Computed properties of SnZrGe2O8 (P-42m)

This crystal was built from HfZrTi2O8 (P-42m; itself made from HfO2 by substitution) by replacing Ti by Ge, then replacing Hf by Sn.

VASP relaxed the cell in r2SCAN, with PBE PAW potentials (O, Ge_d, Zr_sv, Sn_d), a 520 eV cutoff, Gaussian smearing of 0.1 eV. That geometry also served for the hybrid HSE06 (VASP). A copy was also relaxed with PBEsol (VASP).

Computing times, on virtual CPUs of a shared AMD EPYC server
Method | k-points | One run
r2SCAN (VASP) | 7×7×6 | not given
r2SCAN (GPAW) | 7×7×6 | 2.8 min on 8 CPUs
PBEsol (VASP) | 7×7×6 | not given
revTPSS (VASP) | 7×7×6 | not given
TASK (VASP) | 7×7×6 | not given
HSE06 (VASP) | 8×8×6 | not given
One run is the wall time to compute the 12-atom cell from scratch, at fixed geometry with those k-points, plus any analysis of its bands, orbitals and charges, which differs between methods. HSE06 (VASP) takes its exact exchange from every second k-point along each axis.

A machine-learned potential finds that this structure, once disturbed, distorts and gains at least 167 meV per atom.

The crystal is tetragonal (P-42m). Its primitive cell in POSCAR format:
SnZrGe2O8
1.0
4.8199 0 0
0 4.8199 0
0 0 5.52
O Ge Zr Sn
8 2 1 1
Direct
0.2571 0.2571 0.6485
0.2461 0.7539 0.822
0.2571 0.7429 0.3515
0.2461 0.2461 0.178
0.7429 0.7429 0.6485
0.7539 0.2461 0.822
0.7429 0.2571 0.3515
0.7539 0.7539 0.178
0.5 0 0.5
0 0.5 0.5
0.5 0.5 0
0 0 0

Zr has 8 O at 1.99 to 2.55 Å; Sn has 4 O at 1.94 Å; Ge has 8 O at 1.89 to 2.46 Å.

At 0 K, the machine-learned potential MACE-MPA-0 finds it unstable, with imaginary vibration at the zone centre (down to 225i cm⁻¹).

Property | r2SCAN | HSE06 | PBEsol
Band gap (eV) | 1.83 | 2.90 | 1.16
Formation energy (eV/atom) | −2.048 | n/a | −1.960
Volume per atom (Å³) | 10.69 | n/a | 10.58
Harmonic-mean electron mass (m_e) | 0.272 | n/a | 0.229

In r2SCAN the gap is nearly direct; the valence edge is mainly O p; the conduction edge is mainly Ge s and O s.